Computed properties of ZrSi2Ge3 (I-4m2)

This crystal was derived from SnSi2Ge3 (I-4m2; itself made from SiGe by substitution) by replacing Sn by Zr.

The DFT code relaxed the cell in PBEsol, with the DFT code's soft PAW datasets, plane waves to 420 eV, Gaussian smearing of 0.1 eV. A copy was also relaxed with the machine-learned potential MACE-MPA-0.

Computing times, on virtual CPUs of a shared Intel Xeon (Granite Rapids) server
Method | k-points | One run
PBEsol | 9×9×9 | 96 s on 1 CPU
MACE-MPA-0 | n/a | under 1 s on 1 CPU
One run is the wall time to compute the 6-atom cell from scratch, at fixed geometry with those k-points, plus any analysis of its bands, orbitals and charges, which differs between methods.

A machine-learned potential finds that this structure, once disturbed, distorts and gains at least 234 meV per atom. The density of states is a broadened average over interpolated bands, and can be 20% or more from the value at the Fermi level itself.

The crystal is tetragonal, I-4m2 (No. 119), with a = 3.934 Å, c = 18.196 Å. Its sites are Si 4e (0, 0, 0.3267); Ge 4f (1/2, 0, 0.0979), 2c (0, 1/2, 1/4); Zr 2a (0, 0, 0).

Property | PBEsol | MACE-MPA-0
Formation energy (eV/atom) | 0.248 | 0.178
Volume per atom (Å³) | 23.47 | 23.75
Density of states at E_F (states/eV per atom) | 0.49 | n/a
Highest phonon at Γ (cm⁻¹) | 359 | 308

It has no band gap in PBEsol, and the states at the Fermi level are mainly Zr d and Ge p.

At 0 K, PBEsol finds it unstable, with imaginary vibration at the zone centre (down to 35i cm⁻¹). In PBEsol it is unstable against its elements.